In4SnSb (P4/mmm)

In4SnSb was built from Ag4SnSb (P4/mmm) by replacing Ag by In.

How was it computed?
The geometry is from r2SCAN (our DFT code, 500 eV cutoff) under symmetry constraints. Values from PBEsol (our DFT code) and the machine-learned potential PET-OMat-S follow a separate relaxation.

Computing times, on virtual CPUs of a shared AMD EPYC server
Method | k-points | One run
r2SCAN (our DFT code) | 10×10×4 | 65 s on 1 CPU
r2SCAN (VASP) | 10×10×4 | not given
PBEsol (our DFT code) | 10×10×4 | 40 s on 1 CPU
MS-PBEl (VASP) | 10×10×4 | not given
r2SCAN+SOC (our DFT code) | 10×10×4 | 74 s on 2 CPUs
HISS+SOC (our DFT code) | 8×8×3 | 4.5 min on 12 CPUs
HSE06 (our DFT code) | 8×8×3 | 49 s on 4 CPUs
PET-OMat-S | n/a | under 1 s on 1 CPU
One run is the wall time to compute the 6-atom cell from scratch, at fixed geometry with those k-points, plus any analysis of its bands, orbitals and charges, which differs between methods.

A machine-learned potential finds that this structure, once disturbed, distorts and gains at least 30 meV per atom. The density of states is a broadened average over interpolated bands, and can be 20% or more from the value at the Fermi level itself.

What does the calculation predict?
Property | Method and value
Formation energy (eV/atom) | r2SCAN gives 0.084, PBEsol gives 0.027, PET-OMat-S gives 0.040
Volume per atom (Å³) | r2SCAN gives 27.01, PBEsol gives 25.98, PET-OMat-S gives 28.12
Density of states at E_F (states/eV per atom) | r2SCAN gives 0.49, PBEsol gives 0.47
Highest phonon at Γ (cm⁻¹) | PBEsol gives 98, PET-OMat-S gives 92

It has no band gap in r2SCAN. It has none in HISS+SOC or HSE06 either.

What is known of its stability?
At 0 K, PBEsol finds almost no stiffness against one strain. In r2SCAN it is unstable against its elements.

Where are the atoms?
data_In4SnSb
_symmetry_space_group_name_H-M 'P4/mmm'
_symmetry_Int_Tables_number 123
_cell_length_a 4.025
_cell_length_b 4.025
_cell_length_c 10.004
_cell_angle_alpha 90
_cell_angle_beta 90
_cell_angle_gamma 90
loop_
_atom_site_label
_atom_site_fract_x
_atom_site_fract_y
_atom_site_fract_z
In1 0 0 0.3383
In2 0.5 0.5 0.1668
Sn1 0 0 0
Sb1 0.5 0.5 0.5